Relaxed structures: Sc3Ru2Ni

Films of Sc3Ru2Ni with (110) faces were cut to different thicknesses. Each has the bulk's composition, and bare surfaces. The in-plane lattice was held at the bulk's, and all atoms relaxed.

The (110) surface of Sc3Ru2Ni (P4/mmm), 4.5 Å film, relaxed in r2SCAN:
12
Lattice="9.406 0 0 0 4.5275 0 0 0 15.2455" pbc="T T F"
Sc 3.074 2.264 6.443
Sc 6.332 2.264 6.443
Sc 0 2.264 6.504
Ru 1.617 0 6.654
Ru 7.789 0 6.654
Ni 4.703 0 6.853
Ni 4.703 2.264 8.393
Ru 1.617 2.264 8.591
Ru 7.789 2.264 8.591
Sc 0 0 8.741
Sc 3.074 0 8.802
Sc 6.332 0 8.802

The (110) surface of Sc3Ru2Ni (P4/mmm), 4.5 Å film, relaxed in PBEsol:
12
Lattice="9.3205 0 0 0 4.4909 0 0 0 15.2455" pbc="T T F"
Sc 3.051 2.245 6.442
Sc 6.27 2.245 6.442
Sc 0 2.245 6.496
Ru 1.599 0 6.678
Ru 7.721 0 6.678
Ni 4.66 0 6.856
Ni 4.66 2.245 8.389
Ru 1.599 2.245 8.567
Ru 7.721 2.245 8.567
Sc 0 0 8.749
Sc 3.051 0 8.803
Sc 6.27 0 8.803

The (110) surface of Sc3Ru2Ni (P4/mmm), 6.7 Å film, relaxed in r2SCAN:
18
Lattice="9.406 0 0 0 4.5275 0 0 0 17.491" pbc="T T F"
Sc 0 2.264 6.51
Sc 3.112 2.264 6.491
Sc 6.294 2.264 6.491
Ru 1.608 0 6.577
Ru 7.798 0 6.577
Ni 4.703 0 6.68
Sc 0 0 8.745
Sc 3.136 0 8.745
Sc 6.27 0 8.745
Ru 1.626 2.264 8.745
Ni 4.703 2.264 8.745
Ru 7.78 2.264 8.745
Ni 4.703 0 10.811
Ru 1.608 0 10.913
Ru 7.798 0 10.913
Sc 0 2.264 10.981
Sc 3.112 2.264 11
Sc 6.294 2.264 11

The (110) surface of Sc3Ru2Ni (P4/mmm), 6.7 Å film, relaxed in PBEsol:
18
Lattice="9.3205 0 0 0 4.4909 0 0 0 17.491" pbc="T T F"
Sc 0 2.245 6.513
Sc 3.077 2.245 6.499
Sc 6.243 2.245 6.499
Ru 1.59 0 6.607
Ru 7.731 0 6.607
Ni 4.66 0 6.687
Sc 0 0 8.745
Sc 3.113 0 8.745
Sc 6.208 0 8.745
Ru 1.613 2.245 8.745
Ni 4.66 2.245 8.745
Ru 7.708 2.245 8.745
Ni 4.66 0 10.804
Ru 1.59 0 10.884
Ru 7.731 0 10.884
Sc 0 2.245 10.978
Sc 3.077 2.245 10.992
Sc 6.243 2.245 10.992

The (110) surface of Sc3Ru2Ni (P4/mmm), 9.0 Å film, relaxed in r2SCAN:
24
Lattice="9.406 0 0 0 4.5275 0 0 0 19.7364" pbc="T T F"
Sc 0 2.264 6.526
Sc 3.114 2.264 6.482
Sc 6.292 2.264 6.482
Ru 1.608 0 6.57
Ru 7.798 0 6.57
Ni 4.703 0 6.703
Ni 4.703 2.264 8.64
Sc 0 0 8.746
Ru 1.627 2.264 8.718
Ru 7.779 2.264 8.718
Sc 3.135 0 8.753
Sc 6.271 0 8.753
Ru 1.627 0 11.019
Ru 7.779 0 11.019
Sc 0 2.264 10.99
Sc 3.135 2.264 10.984
Sc 6.271 2.264 10.984
Ni 4.703 0 11.097
Ni 4.703 2.264 13.033
Sc 0 0 13.211
Ru 1.608 2.264 13.167
Ru 7.798 2.264 13.167
Sc 3.114 0 13.254
Sc 6.292 0 13.254

The (110) surface of Sc3Ru2Ni (P4/mmm), 9.0 Å film, relaxed in PBEsol:
24
Lattice="9.3205 0 0 0 4.4909 0 0 0 19.7364" pbc="T T F"
Sc 0 2.245 6.543
Sc 3.08 2.245 6.494
Sc 6.24 2.245 6.494
Ru 1.589 0 6.617
Ru 7.732 0 6.617
Ni 4.66 0 6.722
Ni 4.66 2.245 8.631
Ru 1.614 2.245 8.721
Ru 7.706 2.245 8.721
Sc 0 0 8.762
Sc 3.112 0 8.763
Sc 6.208 0 8.763
Ru 1.614 0 11.016
Ru 7.706 0 11.016
Sc 0 2.245 10.975
Sc 3.112 2.245 10.974
Sc 6.208 2.245 10.974
Ni 4.66 0 11.105
Ni 4.66 2.245 13.015
Ru 1.589 2.245 13.119
Ru 7.732 2.245 13.119
Sc 0 0 13.193
Sc 3.08 0 13.243
Sc 6.24 0 13.243
